C6H4BCl3N2Te (C2/m)

C6H4BCl3N2Te was derived from C6H4BCl3N2Se (C2/m) by replacing Se by Te.

The geometry is from r2SCAN+D3(BJ) (our DFT code, 500 eV cutoff) under symmetry constraints. Values from the hybrid HSE06+D3(BJ) (our DFT code) follow a separate relaxation.

Computing times, on virtual CPUs of a shared AMD EPYC server
Method | k-points | One run
r2SCAN+D3(BJ) (our DFT code) | 3×3×2 | 83 s on 1 CPU
r2SCAN+D3(BJ) (VASP) | 3×3×2 | not given
r2SCAN+D3(BJ)+SOC (our DFT code) | 3×3×2 | 49 s on 4 CPUs
v2-sregTM (VASP) | 3×3×2 | not given
DD-r2SCANH (VASP) | 2×2×1 | not given
HSE06+D3(BJ) (our DFT code) | 2×2×2 | 62 s on 2 CPUs
One run is the wall time to compute the 34-atom cell from scratch, at fixed geometry with those k-points, plus any analysis of its bands, orbitals and charges, which differs between methods. One run of DD-r2SCANH (VASP) leaves out the run for its permittivity. Semilocal runs correct the energies, forces and stresses of HSE06+D3(BJ) (our DFT code) for a coarse k-mesh, and a single run's time leaves them out.

Spin-orbit coupling is left out of the properties listed below, though the crystal holds Te. The formation energy's elemental references include diamond-cubic C. HSE06+D3(BJ) (our DFT code): In tests on layered crystals, this functional made a layer's own lattice about 1% too small, and put the layers about 3% too close. The HSE06+D3(BJ) k-mesh is coarse, which can put its gap about 0.05 eV off.

Property | r2SCAN+D3(BJ) | HSE06+D3(BJ)
Band gap (eV) | 1.33 | 1.91
Formation energy (eV/atom) | −0.261 | −0.207
Volume per atom (Å³) | 14.65 | 14.58

In r2SCAN+D3(BJ) the gap is indirect; the valence edge is mainly C p; the conduction edge is mainly N p and Te p. The hybrid DD-r2SCANH in the program VASP disagrees on the band gap, giving 2.81 eV. The machine-learned potential MACE-MPA-0+D3(BJ) has no result, as it relaxes the parent to another structure.

At 0 K, rVV10 in our DFT code finds no imaginary vibration at the zone centre.

data_C6H4BCl3N2Te
_symmetry_space_group_name_H-M 'C2/m'
_symmetry_Int_Tables_number 12
_cell_length_a 15.885
_cell_length_b 7.196
_cell_length_c 10.297
_cell_angle_alpha 90
_cell_angle_beta 122.15
_cell_angle_gamma 90
loop_
_atom_site_label
_atom_site_fract_x
_atom_site_fract_y
_atom_site_fract_z
H1 0.3027 0 0.3405
H2 0.099 0 0.4939
H3 0.1307 0 0.2861
H4 0.5536 0 0.3945
B1 0.1547 0 0.8014
C1 0.2554 0 0.6733
C2 0.2912 0 0.435
C3 0.1743 0 0.5195
C4 0.1929 0 0.4041
C5 0.6435 0 0.294
C6 0.3715 0 0.5819
N1 0.7506 0 0.2019
N2 0.5701 0 0.147
Cl1 0.193 0 0.0087
Cl2 0.079 0.2103 0.7057
Te1 0.3862 0 0.0001